Y2W2S9 (P-1)

This crystal was derived from La2W2O9 (P-1) by replacing La by Y, then replacing O by S.

PBEsol: plane-wave DFT (our DFT code), gave the structure
HSE06: hybrid DFT (our DFT code), at the PBEsol geometry
PET-OMAD-S: machine-learned potential, relaxed for itself

Computing times, on virtual CPUs of a shared AMD EPYC server
Method | k-points | One run
PBEsol (our DFT code) | 3×3×3 | 1.7 min on 1 CPU
r2SCAN (VASP) | 3×3×3 | not given
TASK (VASP) | 3×3×3 | not given
HISS (our DFT code) | 2×2×2 | 98 s on 2 CPUs
HSE06 (our DFT code) | 2×2×2 | 86 s on 2 CPUs
PET-OMAD-S | n/a | under 1 s on 1 CPU
One run is the wall time to compute the 26-atom cell from scratch, at fixed geometry with those k-points, plus any analysis of its bands, orbitals and charges, which differs between methods.

Spin-orbit coupling is left out of the properties listed below, though the crystal holds W. The formation energy's elemental references include the S8 molecule.

Property | Method and value
Band gap (eV) | PBEsol gives 0.48, HSE06 gives 1.07
Formation energy (eV/atom) | PBEsol gives −0.972
Volume per atom (Å³) | PBEsol gives 21.16, PET-OMAD-S gives 21.12
Bulk modulus (GPa) | PBEsol gives 49, PET-OMAD-S gives 45
Harmonic-mean electron mass (m_e) | PBEsol gives 0.604
Shear modulus (GPa) | PBEsol gives 25, PET-OMAD-S gives 24

In PBEsol the gap is nearly direct; the valence edge is mainly S p; the conduction edge is mainly W d and S p.

At 0 K, PBEsol finds no imaginary vibration at the zone centre.

Triclinic, P-1 (No. 2), with a = 7.915 Å, b = 8.506 Å, c = 8.545 Å, α = 75.1°, β = 82.9°, γ = 84.2°
S 2i (0.965, 0.285, 0.051), 2i (0.242, 0.466, 0.740), 2i (0.103, 0.647, 0.373), 2i (0.834, 0.094, 0.414), 2i (0.240, 0.036, 0.876), 2i (0.325, 0.451, 0.105), 2i (0.319, 0.100, 0.247), 2i (0.464, 0.308, 0.504), 2i (0.435, 0.770, 0.124)
Y 2i (0.060, 0.337, 0.330), 2i (0.626, 0.273, 0.181)
W 2i (0.240, 0.252, 0.969), 2i (0.318, 0.807, 0.370)